Crystal record: LuGaPb (Imma)

This crystal was modelled from LuAlSn (Imma; itself made from LuAl2 by substitution) by replacing Al by Ga, then replacing Sn by Pb.

PBE: plane-wave DFT (GPAW), gave the structure
MACE-MPA-0: machine-learned potential, relaxed for itself

Computing times, on virtual CPUs of a shared server
Method | k-points | One run
PBE (GPAW) | 9×9×9 | 3.4 min on 6 CPUs
r2SCAN+rVV10 (VASP) | 9×9×9 | not given
MACE-MPA-0 | n/a | under 1 s on 1 CPU
One run is the wall time to compute the 6-atom cell from scratch, at fixed geometry with those k-points, plus any analysis of its bands, orbitals and charges, which differs between methods.

A machine-learned potential finds that this structure, once disturbed, distorts and gains at least 132 meV per atom. The density of states is a broadened average over interpolated bands, and can be 20% or more from the value at the Fermi level itself.

The crystal is orthorhombic (Imma). Its primitive cell in fractional coordinates:
a, b, c = 5.984, 5.984, 5.984 Å; α, β, γ = 127.61°, 106.72°, 95.86°
Ga 0.5 0.5 0.5
Ga 0.5 0 0
Pb 0.5 0.5 0
Pb 0 0.5 0.5
Lu 0.8514 0.1014 0.75
Lu 0.1486 0.8986 0.25

Formation energy (eV/atom): PBE gives −0.164, MACE-MPA-0 gives −0.173
Volume per atom (Å³): PBE gives 25.22, MACE-MPA-0 gives 25.26
Bulk modulus (GPa): MACE-MPA-0 gives 38
Density of states at E_F (states/eV per atom): PBE gives 0.57

It has no band gap in PBE.

At 0 K, MACE-MPA-0 finds it unstable, with imaginary vibration at the zone centre (down to 45i cm⁻¹).